Computed properties of TaPt2Al3 (P4/mmm)

This crystal was built from NbCo2Al3 (P4/mmm) by replacing Nb by Ta, then replacing Co by Pt.

Method
r2SCAN: meta-GGA DFT (VASP), gave the structure
HSE06: hybrid DFT (VASP), at the r2SCAN geometry
PET-OMat-S: machine-learned potential, relaxed for itself

Computing times, on virtual CPUs of a shared AMD EPYC server
Method | k-points | One run
r2SCAN (VASP) | 12×12×4 | not given
r2SCAN (GPAW) | 12×12×4 | 3.3 min on 8 CPUs
MS0 (VASP) | 12×12×4 | not given
SCAN (VASP) | 12×12×4 | not given
HSE06 (VASP) | 10×10×4 | not given
PET-OMat-S | n/a | under 1 s on 1 CPU
One run is the wall time to compute the 6-atom cell from scratch, at fixed geometry with those k-points, plus any analysis of its bands, orbitals and charges, which differs between methods. HSE06 (VASP) takes its exact exchange from every second k-point along each axis.

HSE06 tends to make a metal's bands too wide and its moments too large, so a GGA is often nearer to measurement. The density of states is a broadened average over interpolated bands, and can be 20% or more from the value at the Fermi level itself.

Structure
The crystal is tetragonal (P4/mmm). Its primitive cell in extended XYZ format, in Å:
6
Lattice="2.8824 0 0 0 2.8824 0 0 0 10.8951" pbc="T T T"
Al 1.441 1.441 5.448
Al 1.441 1.441 2.018
Al 1.441 1.441 8.877
Pt 0 0 3.727
Pt 0 0 7.168
Ta 0 0 0

Properties
Property | Method and value
Formation energy (eV/atom) | r2SCAN gives −0.775, PET-OMat-S gives −0.704
Volume per atom (Å³) | r2SCAN gives 15.09, PET-OMat-S gives 15.40
Bulk modulus (GPa) | PET-OMat-S gives 170
Density of states at E_F (states/eV per atom) | r2SCAN gives 0.37, HSE06 gives 0.26

It has no band gap in r2SCAN, and the states at the Fermi level are mainly Pt d and Ta d. It has none in HSE06 either. The force field EAM has no result, as it relaxes the crystal to another structure.

Stability
At 0 K, PET-OMat-S finds it unstable, with imaginary vibration in a supercell of 24 atoms (down to 34i cm⁻¹).